Crystal record: NaV2S4 (P2/m)

This crystal was modelled from NaCr2S4 (P2/m) by replacing Cr by V.

How was it computed?
We optimised the atoms and lattice with plane-wave PBE in VASP, keeping the symmetry. For comparison we relaxed it with the machine-learned potential MACE-MPA-0.

Computing times, on virtual CPUs of a shared Intel Xeon (Granite Rapids) server
Method | k-points | One run
PBE (VASP) | 7×11×6 | 5.6 min on 8 CPUs
MACE-MPA-0 | n/a | under 1 s on 1 CPU
One run is the wall time to compute the 7-atom cell from scratch, at fixed geometry with those k-points, plus any analysis of its bands, orbitals and charges, which differs between methods.

A machine-learned potential finds that this structure, once disturbed, distorts and gains at least 5 meV per atom. The density of states is a broadened average over interpolated bands, and can be 20% or more from the value at the Fermi level itself. The formation energy's elemental references include the S8 molecule. The spins were started parallel, and another order may lie lower.

Where are the atoms?
The crystal is monoclinic (P2/m). Its primitive cell in POSCAR format:
NaV2S4
1.0
5.6528 0 -0.005
0 3.2972 0
-0.0247 0 7.1583
Na S V
1 4 2
Direct
0 0 0.5
0.3378 0 0.2005
0.8348 0.5 0.2015
0.1652 0.5 0.7985
0.6622 0 0.7995
0.5 0.5 0
0 0 0

What does the calculation predict?
Property | PBE | MACE-MPA-0
Formation energy (eV/atom) | −0.983 | −0.977
Spin moment per atom (μB) | 0.06 | n/a
Volume per atom (Å³) | 19.06 | 19.10
Bulk modulus (GPa) | n/a | 35
Density of states at E_F (states/eV per atom) | 0.61 | n/a

It has no band gap in PBE, and the states at the Fermi level are mainly V d. PBE in our DFT code has no result, as its electronic state failed the program's own checks. The hybrid HSE06 in our DFT code has no result, as its electronic state failed the program's own checks.

What is known of its stability?
At 0 K, MACE-MPA-0 finds it unstable, with imaginary vibration at the zone centre (down to 91i cm⁻¹).